Relaxed structures: Se2MoO9

Hydrostatic pressure was applied to Se2MoO9. The atoms and the lattice relaxed at each pressure.

Se2MoO9 (Cmmm), at 3 GPa, relaxed in PBEsol (VASP):
{"group": "Cmmm", "cell": {"a": 6.84, "b": 12.257, "c": 3.663}, "sites": [["Mo", "2b", 0, 0.5, 0], ["O", "2c", 0, 0.5, 0.5], ["O", "4f", 0.25, 0.25, 0.5], ["O", "4i", 0, 0.1974, 0], ["O", "8p", 0.195, 0.3917, 0], ["Se", "4e", 0.25, 0.25, 0]]}

Se2MoO9 (Cmmm), at 6 GPa, relaxed in PBEsol (VASP):
{"group": "Cmmm", "cell": {"a": 6.784, "b": 12.186, "c": 3.641}, "sites": [["Mo", "2b", 0, 0.5, 0], ["O", "2c", 0, 0.5, 0.5], ["O", "4f", 0.25, 0.25, 0.5], ["O", "4i", 0, 0.197, 0], ["O", "8p", 0.1962, 0.3917, 0], ["Se", "4e", 0.25, 0.25, 0]]}

Se2MoO9 (Cmmm), at 9 GPa, relaxed in PBEsol (VASP):
{"group": "Cmmm", "cell": {"a": 6.735, "b": 12.123, "c": 3.621}, "sites": [["Mo", "2b", 0, 0.5, 0], ["O", "2c", 0, 0.5, 0.5], ["O", "4f", 0.25, 0.25, 0.5], ["O", "4i", 0, 0.1967, 0], ["O", "8p", 0.1973, 0.3918, 0], ["Se", "4e", 0.25, 0.25, 0]]}
